Relaxed structures: W4CoCuAl10

The amount of Ge in W4CoCuAl10 was varied, by putting it in place of one Al atom (next to 6 Al, 1 Co, 1 Cu and 4 W) in cells of 32 and 16 atoms. In each cell the atoms and the lattice relaxed.

Ge substituting for Al (next to 6 Al, 1 Co, 1 Cu and 4 W) in W4CoCuAl10 (Pmmm), 5% Ge, spin-polarized, relaxed in PBEsol:
32
Lattice="7.4882 0 0 3.7441 -7.4989 0.0049 -3.7441 0.0054 -8.1766" pbc="T T T"
W 0 -7.462 -8.166
W 3.744 -7.485 -8.159
W 3.744 -3.75 -8.159
Ge 7.488 -5.637 -6.07
Al 3.744 -5.635 -6.02
Al 1.874 -3.741 -6.035
Al 5.614 -3.741 -6.035
Al 0 -1.859 -6.042
Al 3.744 -1.853 -6.037
Al -1.865 0 -6.05
Al 1.865 0 -6.05
Co 3.744 -7.446 -4.081
W 1.799 -5.659 -4.108
W 5.689 -5.659 -4.108
Cu 3.744 -3.774 -4.069
W 1.865 -1.837 -4.093
W 5.623 -1.837 -4.093
Cu 7.488 -3.698 -3.963
Co 3.744 -0.095 -4.005
Al 3.744 -5.643 -2.175
Al 7.488 -5.645 -2.115
Al 1.876 -3.744 -2.143
Al 5.613 -3.744 -2.143
Al 3.744 -1.862 -2.127
Al 0 -1.843 -2.121
Al 1.869 0 -2.14
Al 5.62 0 -2.14
Al 5.633 -5.624 -0.056
Al 9.344 -5.624 -0.056
W 3.744 -3.768 -0.004
Al 1.869 -1.868 -0.008
Al 5.619 -1.868 -0.008

Ge substituting for Al (next to 6 Al, 1 Co, 1 Cu and 4 W) in W4CoCuAl10 (Pmmm), 10% Ge, spin-polarized, relaxed in PBEsol:
16
Lattice="3.7258 0 0 0 7.5339 -0.012 0 -0.0132 8.1711" pbc="T T T"
W 0 0.048 0.02
W 0 3.738 -0.001
Ge 0 1.86 2.121
Al 1.863 3.774 2.119
Al 0 5.66 2.123
Al 1.863 7.52 2.124
W 1.863 1.852 4.037
W 1.863 5.666 4.062
Cu 0 3.78 4.213
Co 0 7.476 4.172
Al 0 1.846 6.009
Al 1.863 3.767 6.025
Al 0 5.667 6.044
Al 1.863 7.521 6.003
Al 1.863 1.873 8.049
Al 1.863 5.652 8.142
